Relaxed structures: V4Co5

In V4Co5, a fraction x of the Co atoms was replaced by Ni. Every composition used one cell of 9 atoms with 5 of these sites, and the atoms and the lattice relaxed.

V4Co5 (I4/mmm), relaxed in PBEsol (VASP):
{"group": "I4/mmm", "cell": {"a": 7.591, "c": 3.475}, "sites": [["Co", "2a", 0, 0, 0], ["Co", "8h", 0.1634, 0.1634, 0.5], ["V", "8i", 0, 0.3144, 0]]}

V4Co4Ni (I4/mmm), relaxed in PBEsol (VASP):
{"group": "I4/mmm", "cell": {"a": 7.717, "c": 3.372}, "sites": [["Co", "8h", 0.1631, 0.1631, 0.5], ["Ni", "2a", 0, 0, 0], ["V", "8i", 0, 0.3178, 0]]}

V4Co2Ni3 (Fmm2), relaxed in PBEsol (VASP):
{"group": "Fmm2", "cell": {"a": 3.443, "b": 10.784, "c": 10.949}, "sites": [["Co", "4a", 0, 0, 0.0005], ["Co", "4a", 0, 0, 0.3387], ["Ni", "4a", 0, 0, 0.6656], ["Ni", "8c", 0, 0.1635, 0.499], ["V", "8c", 0, 0.1582, 0.8388], ["V", "8c", 0, 0.1606, 0.1598]]}

V4CoNi4 (I4/mmm), relaxed in PBEsol (VASP):
{"group": "I4/mmm", "cell": {"a": 7.712, "c": 3.433}, "sites": [["Co", "2a", 0, 0, 0], ["Ni", "8h", 0.1631, 0.1631, 0.5], ["V", "8i", 0, 0.3221, 0]]}

V4Ni5 (I4/mmm), relaxed in PBEsol (VASP):
{"group": "I4/mmm", "cell": {"a": 7.848, "c": 3.329}, "sites": [["Ni", "2a", 0, 0, 0], ["Ni", "8h", 0.1639, 0.1639, 0.5], ["V", "8i", 0, 0.3266, 0]]}
